Computed properties of Ir10CoNi (Cm)

This crystal was derived from Ir5Co (Amm2) by replacing 50% of the Co by Ni in an ordered pattern.

How was it computed?
Structure relaxed by PBEsol in the program VASP. Also run on that structure: r2SCAN (VASP) and MS1 (VASP). Relaxed separately: the machine-learned potential PET-OMat-S.

Computing times, on virtual CPUs of a shared Intel Xeon server
Method | k-points | One run
PBEsol (VASP) | 7×7×4 | not given
r2SCAN (VASP) | 7×7×4 | not given
MS1 (VASP) | 7×7×4 | not given
PET-OMat-S | n/a | under 1 s on 1 CPU
PBEsol+DMFT (w2dynamics) | 8×8×6 | 14 min on 16 CPUs
One run is the wall time to compute the 12-atom cell from scratch, at fixed geometry with those k-points, plus any analysis of its bands, orbitals and charges, which differs between methods. DMFT's k-points and times are for primitive cells, which can have fewer atoms, and one run covers its bands and all the iterations of its loop.

MS1 is a meta-GGA “made simple”, with one fitted parameter. The density of states is a broadened average over interpolated bands, and can be 20% or more from the value at the Fermi level itself. The spins were started parallel, and another order may lie lower. The k-mesh alone can make changes of about 3% in the density of states, so its trend here is hardly resolved.

What does the calculation predict?
Property | Method and value
Formation energy (eV/atom) | PBEsol gives 0.073, PET-OMat-S gives 0.062
Spin moment per atom (μB) | PBEsol gives 0.18, r2SCAN gives 0.30, MS1 gives 0.23
Volume per atom (Å³) | PBEsol gives 13.61, PET-OMat-S gives 14.07
Bulk modulus (GPa) | PET-OMat-S gives 301
Density of states within 0.4 eV of E_F (states/eV per atom) | PBEsol gives 1.30, r2SCAN gives 1.15, MS1 gives 1.18

It has no band gap in PBEsol, and the states at the Fermi level are mainly Ir d. Dynamical mean-field theory (PBEsol+DMFT in w2dynamics; U = 7.3 eV and J = 0.88 eV on Co d; U = 8.5 eV and J = 0.93 eV on Ni d) describes the paramagnet at 600 K. Such results depend on U and J. The paramagnet is a Fermi liquid. It has a mass enhancement of 1.2 and no large unscreened d moment.

What is known of its stability?
At 0 K, PET-OMat-S finds no imaginary vibration in a supercell of 48 atoms. In PBEsol it is unstable against its elements.

Where are the atoms?
The crystal is monoclinic, Cm (No. 8), with a = 5.412 Å, b = 8.678 Å, c = 7.085 Å, β = 101.0°. Its sites are Ni 2a (0.000, 0, 0.002); Co 2a (0.501, 0, 0.001); Ir 2a (0.832, 0, 0.329), 2a (0.333, 0, 0.331), 2a (0.169, 0, 0.677), 2a (0.669, 0, 0.675), 4b (0.447, 0.249, 0.787), 4b (0.278, 0.249, 0.110), 4b (0.111, 0.250, 0.445).